Relaxed structures: Sr2PdAg

In Sr2PdAg, every Ag atom was replaced by Li or Cd. Each began in the structure of Sr2PdAg, and the atoms and the lattice relaxed within its symmetry.

Sr2PdAg (P4/mmm), relaxed in AM05 (Quantum ESPRESSO):
{"group": "P4/mmm", "cell": {"a": 3.758, "c": 7.578}, "sites": [["Ag", "1d", 0.5, 0.5, 0.5], ["Pd", "1c", 0.5, 0.5, 0], ["Sr", "2g", 0, 0, 0.2347]]}

Sr2PdAg (P4/mmm), relaxed in SCAN (VASP):
{"group": "P4/mmm", "cell": {"a": 3.779, "c": 7.59}, "sites": [["Ag", "1d", 0.5, 0.5, 0.5], ["Pd", "1c", 0.5, 0.5, 0], ["Sr", "2g", 0, 0, 0.2353]]}

Sr2PdAg (P4/mmm), relaxed in OFR2 (VASP):
{"group": "P4/mmm", "cell": {"a": 3.767, "c": 7.564}, "sites": [["Ag", "1d", 0.5, 0.5, 0.5], ["Pd", "1c", 0.5, 0.5, 0], ["Sr", "2g", 0, 0, 0.2354]]}

Sr2PdAg (P4/mmm), relaxed in HSE06 (VASP):
{"group": "P4/mmm", "cell": {"a": 3.86, "c": 7.673}, "sites": [["Ag", "1d", 0.5, 0.5, 0.5], ["Pd", "1c", 0.5, 0.5, 0], ["Sr", "2g", 0, 0, 0.2339]]}

Sr2PdAg (P4/mmm), relaxed in vdW-DF2 (SIESTA):
{"group": "P4/mmm", "cell": {"a": 3.91, "c": 7.863}, "sites": [["Ag", "1d", 0.5, 0.5, 0.5], ["Pd", "1c", 0.5, 0.5, 0], ["Sr", "2g", 0, 0, 0.2356]]}

Sr2PdLi (P4/mmm), relaxed in PBEsol (VASP):
{"group": "P4/mmm", "cell": {"a": 3.78, "c": 8.316}, "sites": [["Li", "1d", 0.5, 0.5, 0.5], ["Pd", "1c", 0.5, 0.5, 0], ["Sr", "2g", 0, 0, 0.2104]]}

Sr2PdLi (P4/mmm), relaxed in AM05 (Quantum ESPRESSO):
{"group": "P4/mmm", "cell": {"a": 3.794, "c": 8.391}, "sites": [["Li", "1d", 0.5, 0.5, 0.5], ["Pd", "1c", 0.5, 0.5, 0], ["Sr", "2g", 0, 0, 0.2094]]}

Sr2PdLi (P4/mmm), relaxed in SCAN (VASP):
{"group": "P4/mmm", "cell": {"a": 3.834, "c": 8.367}, "sites": [["Li", "1d", 0.5, 0.5, 0.5], ["Pd", "1c", 0.5, 0.5, 0], ["Sr", "2g", 0, 0, 0.2091]]}

Sr2PdLi (P4/mmm), relaxed in OFR2 (VASP):
{"group": "P4/mmm", "cell": {"a": 3.817, "c": 8.336}, "sites": [["Li", "1d", 0.5, 0.5, 0.5], ["Pd", "1c", 0.5, 0.5, 0], ["Sr", "2g", 0, 0, 0.2111]]}

Sr2PdLi (P4/mmm), relaxed in HSE06 (VASP):
{"group": "P4/mmm", "cell": {"a": 3.839, "c": 8.606}, "sites": [["Li", "1d", 0.5, 0.5, 0.5], ["Pd", "1c", 0.5, 0.5, 0], ["Sr", "2g", 0, 0, 0.2102]]}

Sr2PdLi (P4/mmm), relaxed in vdW-DF2 (SIESTA):
{"group": "P4/mmm", "cell": {"a": 3.975, "c": 8.091}, "sites": [["Li", "1d", 0.5, 0.5, 0.5], ["Pd", "1c", 0.5, 0.5, 0], ["Sr", "2g", 0, 0, 0.2238]]}

Sr2PdCd (P4/mmm), relaxed in PBEsol (VASP):
{"group": "P4/mmm", "cell": {"a": 3.764, "c": 7.825}, "sites": [["Cd", "1d", 0.5, 0.5, 0.5], ["Pd", "1c", 0.5, 0.5, 0], ["Sr", "2g", 0, 0, 0.2264]]}

Sr2PdCd (P4/mmm), relaxed in AM05 (Quantum ESPRESSO):
{"group": "P4/mmm", "cell": {"a": 3.783, "c": 7.807}, "sites": [["Cd", "1d", 0.5, 0.5, 0.5], ["Pd", "1c", 0.5, 0.5, 0], ["Sr", "2g", 0, 0, 0.2265]]}

Sr2PdCd (P4/mmm), relaxed in SCAN (VASP):
{"group": "P4/mmm", "cell": {"a": 3.803, "c": 7.86}, "sites": [["Cd", "1d", 0.5, 0.5, 0.5], ["Pd", "1c", 0.5, 0.5, 0], ["Sr", "2g", 0, 0, 0.2273]]}

Sr2PdCd (P4/mmm), relaxed in OFR2 (VASP):
{"group": "P4/mmm", "cell": {"a": 3.787, "c": 7.829}, "sites": [["Cd", "1d", 0.5, 0.5, 0.5], ["Pd", "1c", 0.5, 0.5, 0], ["Sr", "2g", 0, 0, 0.2271]]}

Sr2PdCd (P4/mmm), relaxed in HSE06 (VASP):
{"group": "P4/mmm", "cell": {"a": 3.909, "c": 7.768}, "sites": [["Cd", "1d", 0.5, 0.5, 0.5], ["Pd", "1c", 0.5, 0.5, 0], ["Sr", "2g", 0, 0, 0.2304]]}

Sr2PdCd (P4/mmm), relaxed in vdW-DF2 (SIESTA):
{"group": "P4/mmm", "cell": {"a": 3.955, "c": 8.009}, "sites": [["Cd", "1d", 0.5, 0.5, 0.5], ["Pd", "1c", 0.5, 0.5, 0], ["Sr", "2g", 0, 0, 0.23]]}
